Relaxed structures: RbO3Cl

The amount of Sr in RbO3Cl was varied, by putting it in place of one Rb atom in cells of 35 and 20 atoms. In each cell the atoms and the lattice relaxed.

Sr substituting for Rb in RbO3Cl (R3m), 14.3% Sr, spin-polarized, relaxed in PBE (VASP):
{"group": "R3", "cell": {"a": 15.716, "c": 9.281}, "sites": [["Cl", "3a", 0, 0, 0.5284], ["Cl", "9b", 0.0467, 0.2309, 0.199], ["Cl", "9b", 0.1544, 0.7112, 0.5435], ["O", "9b", 0.0261, 0.1291, 0.2431], ["O", "9b", 0.0299, 0.5059, 0.9363], ["O", "9b", 0.0521, 0.8667, 0.9347], ["O", "9b", 0.0806, 0.7296, 0.6248], ["O", "9b", 0.0876, 0.3892, 0.9352], ["O", "9b", 0.0972, 0.0778, 0.5897], ["O", "9b", 0.1959, 0.0748, 0.9364], ["Rb", "9b", 0.0492, 0.2421, 0.6911], ["Rb", "9b", 0.1364, 0.7154, 0.0306], ["Sr", "3a", 0, 0, 0.0262]]}

Sr substituting for Rb in RbO3Cl (R3m), 25% Sr, spin-polarized, relaxed in PBE (VASP) (doubtful):
{"group": "R3m", "cell": {"a": 11.558, "c": 9.728}, "sites": [["Cl", "3a", 0, 0, 0.5375], ["Cl", "9b", 0.019, 0.5095, 0.5362], ["O", "9b", 0.0699, 0.1398, 0.5959], ["O", "9b", 0.189, 0.0945, 0.2438], ["O", "18c", 0.0221, 0.2547, 0.9405], ["Rb", "9b", 0.0067, 0.5033, 0.0245], ["Sr", "3a", 0, 0, 0.0739]]}
